Relaxed structures: Pt

Films of Pt were cut with (0001), (10-10) or (10-11) faces. Each has the bulk's composition, and bare surfaces. The in-plane lattice was held at the bulk's, and all atoms relaxed.

Pt (P63/mmc), relaxed in r2SCAN:
{"group": "P6_3/mmc", "cell": {"a": 2.756, "c": 9.333}, "sites": [["Pt", "2a", 0, 0, 0], ["Pt", "2c", "1/3", "2/3", 0.25]]}

The (0001) surface of Pt (P63/mmc), 11.5 Å film, relaxed in r2SCAN:
5
Lattice="2.7558 0 0 -1.3779 2.3866 0 0 0 22.2288" pbc="T T F"
Pt 1.378 0.796 6.457
Pt 0 0 8.785
Pt 0 1.591 11.114
Pt 0 0 13.444
Pt 1.378 0.796 15.772

The (0001) surface of Pt (P63/mmc), 11.5 Å film, relaxed in PBEsol:
5
Lattice="2.7471 0 0 -1.3735 2.379 0 0 0 22.2288" pbc="T T F"
Pt 1.374 0.793 6.51
Pt 0 0 8.811
Pt 0 1.586 11.114
Pt 0 0 13.418
Pt 1.374 0.793 15.719

The (10-10) surface of Pt (P63/mmc), 9.5 Å film, relaxed in r2SCAN:
16
Lattice="2.7558 0 0 0 9.3326 0 0 0 21.7231" pbc="T T F"
Pt 1.378 0 7.317
Pt 0 2.333 7.317
Pt 1.378 4.666 7.317
Pt 0 6.999 7.317
Pt 0 0 9.696
Pt 1.378 2.333 9.696
Pt 0 4.666 9.696
Pt 1.378 6.999 9.696
Pt 1.378 0 12.028
Pt 0 2.333 12.028
Pt 1.378 4.666 12.028
Pt 0 6.999 12.028
Pt 0 0 14.406
Pt 1.378 2.333 14.406
Pt 0 4.666 14.406
Pt 1.378 6.999 14.406

The (10-10) surface of Pt (P63/mmc), 9.5 Å film, relaxed in PBEsol:
16
Lattice="2.7471 0 0 0 9.2288 0 0 0 21.7231" pbc="T T F"
Pt 1.374 0 7.339
Pt 0 2.307 7.339
Pt 1.374 4.614 7.339
Pt 0 6.922 7.339
Pt 0 0 9.7
Pt 1.374 2.307 9.7
Pt 0 4.614 9.7
Pt 1.374 6.922 9.7
Pt 1.374 0 12.023
Pt 0 2.307 12.023
Pt 1.374 4.614 12.023
Pt 0 6.922 12.023
Pt 0 0 14.384
Pt 1.374 2.307 14.384
Pt 0 4.614 14.384
Pt 1.374 6.922 14.384

The (10-11) surface of Pt (P63/mmc), 8.6 Å film, relaxed in r2SCAN:
15
Lattice="2.7558 0 0 -1.3779 9.6329 0 0 0 20.2951" pbc="T T F"
Pt 0 7.6 6.57
Pt 1.378 5.255 6.703
Pt 0 2.947 6.973
Pt 1.378 0.71 7.643
Pt 1.378 8.219 8.75
Pt 0 5.774 9.029
Pt 1.378 3.379 9.304
Pt 0 1.2 10.148
Pt 0 8.655 10.991
Pt 1.378 6.26 11.266
Pt 0 3.815 11.545
Pt 1.378 1.691 12.652
Pt 1.378 9.087 13.322
Pt 0 6.779 13.592
Pt 1.378 4.434 13.725

The (10-11) surface of Pt (P63/mmc), 8.6 Å film, relaxed in PBEsol:
15
Lattice="2.7471 0 0 -1.3735 9.5305 0 0 0 20.2951" pbc="T T F"
Pt 1.374 5.232 6.71
Pt 0 7.569 6.677
Pt 0 2.913 6.896
Pt 1.374 0.697 7.648
Pt 1.374 8.155 8.868
Pt 0 5.717 9.026
Pt 1.374 3.323 9.192
Pt 0 1.188 10.148
Pt 0 8.583 11.103
Pt 1.374 6.189 11.269
Pt 0 3.751 11.428
Pt 1.374 1.679 12.647
Pt 1.374 8.993 13.399
Pt 1.374 4.337 13.618
Pt 0 6.674 13.585
